W2Ti2S7Se (P3m1)

W2Ti2S7Se was derived from W2Mo2S7Se (P3m1; itself made from WS2 by substitution) by replacing Mo by Ti.

r2SCAN+D3(BJ): meta-GGA DFT (our DFT code), gave the structure
HSE06+D3(BJ): hybrid DFT (our DFT code), relaxed for itself
rVV10: plane-wave DFT (our DFT code), relaxed for itself

Computing times, on virtual CPUs of a shared AMD EPYC server
Method | k-points | One run
r2SCAN+D3(BJ) (our DFT code) | 11×11×1 | 43 s on 1 CPU
rVV10 (our DFT code) | 11×11×1 | 25 s on 1 CPU
r2SCAN (VASP) | 11×11×1 | not given
TM (VASP) | 11×11×1 | not given
HSE06+D3(BJ) (our DFT code) | 10×10×1 | 74 s on 4 CPUs
One run is the wall time to compute the 12-atom cell from scratch, at fixed geometry with those k-points, plus any analysis of its bands, orbitals and charges, which differs between methods.

The formation energy's elemental references include the S8 molecule. HSE06+D3(BJ) (our DFT code): In tests on layered crystals, this functional made a layer's own lattice about 1% too small, and put the layers about 3% too close. HSE06+D3(BJ) tends to make a metal's bands too wide and its moments too large, so a GGA is often nearer to measurement. The density of states is a broadened average over interpolated bands, and can be 20% or more from the value at the Fermi level itself.

Property | r2SCAN+D3(BJ) | HSE06+D3(BJ) | rVV10
Formation energy (eV/atom) | −1.154 | −1.160 | −1.032
Volume per atom (Å³) | 18.82 | 17.64 | 19.46
Bulk modulus (GPa) | n/a | n/a | 52
Density of states within 0.4 eV of E_F (states/eV per atom) | 0.25 | 0.16 | 0.31
Shear modulus (GPa) | n/a | n/a | 27

It has no band gap in r2SCAN+D3(BJ), and the states at the Fermi level are mainly Ti d. It has none in HSE06+D3(BJ) either.

At 0 K, r2SCAN+D3(BJ) finds no imaginary vibration at the zone centre.

data_W2Ti2S7Se
_symmetry_space_group_name_H-M 'P3m1'
_symmetry_Int_Tables_number 156
_cell_length_a 3.254
_cell_length_b 3.254
_cell_length_c 24.628
_cell_angle_alpha 90
_cell_angle_beta 90
_cell_angle_gamma 120
loop_
_atom_site_label
_atom_site_fract_x
_atom_site_fract_y
_atom_site_fract_z
S1 0 0 0.3163
S2 0.3333 0.6667 0.0597
S3 0 0 0.4406
S4 0 0 0.8112
S5 0.3333 0.6667 0.5645
S6 0 0 0.9355
S7 0.3333 0.6667 0.6873
Se1 0.3333 0.6667 0.1881
Ti1 0 0 0.119
Ti2 0 0 0.6259
W1 0.3333 0.6667 0.3785
W2 0.3333 0.6667 0.8734